Computed properties of Mg4SSeTe2 (Imm2)

This crystal was derived from Cd4SSeTe2 (P4/mmm; itself made from CdS by substitution) by replacing Cd by Mg, then rearranging the Se and Te atoms into a pattern of space group Imm2.

Structure relaxed by PBE in the program VASP. Also run on that structure: the hybrid HSE06@PBE (GPAW).

Computing times, on virtual CPUs of a shared server
Method | k-points | One run
PBE (VASP) | 4×4×4 | not given
GLLB-SC (GPAW) | 4×4×4 | 10 min on 2 CPUs
HSE06@PBE (GPAW) | 3×3×3 | 12 min on 6 CPUs
One run is the wall time to compute the 16-atom cell from scratch, at fixed geometry with those k-points, plus any analysis of its bands, orbitals and charges, which differs between methods.

A machine-learned potential finds that this structure, once disturbed, distorts and gains at least 7 meV per atom. The HSE06@PBE k-mesh misses a band edge, which was reached by a step of 0.17 eV along the PBE bands. Spin-orbit coupling is left out of the properties listed below, though the crystal holds Te. The formation energy's elemental references include the S8 molecule.

The crystal is orthorhombic (Imm2). Its primitive cell in extended XYZ format, in Å:
16
Lattice="-4.0324 4.0324 0 -4.0344 -4.0344 0 4.0334 0.001 11.4252" pbc="T T T"
S 0 0 0.119
S 0 0 11.409
Se 0 0 5.615
Se -2.017 -2.017 2.73
Te -4.033 -0.001 5.648
Te -2.016 2.016 2.781
Te -2.017 -2.017 8.524
Te -2.016 2.016 8.66
Mg 0 0 8.804
Mg -4.033 -0.001 9.037
Mg -2.017 -2.017 0.122
Mg -2.017 -2.017 11.386
Mg 0 0 2.834
Mg -4.033 -0.001 2.566
Mg -2.017 -2.017 5.438
Mg -2.016 2.016 5.73

At 0 K, the machine-learned potential PET-OMAD-S finds it unstable, with imaginary vibration at the zone centre (down to 74i cm⁻¹). In PBE another ordering, of space group I4/mmm, lies 16 meV/atom lower.

Property | PBE | HSE06@PBE
Band gap (eV) | 0.94 | 1.66
Formation energy (eV/atom) | −1.003 | n/a
Volume per atom (Å³) | 23.23 | n/a
Harmonic-mean electron mass (m_e) | 0.265 | n/a

In PBE the gap is indirect; the valence edge is mainly Te p and Se p; the conduction edge is mainly Mg s. GLLB-SC in the program GPAW disagrees on the band gap, giving 2.61 eV.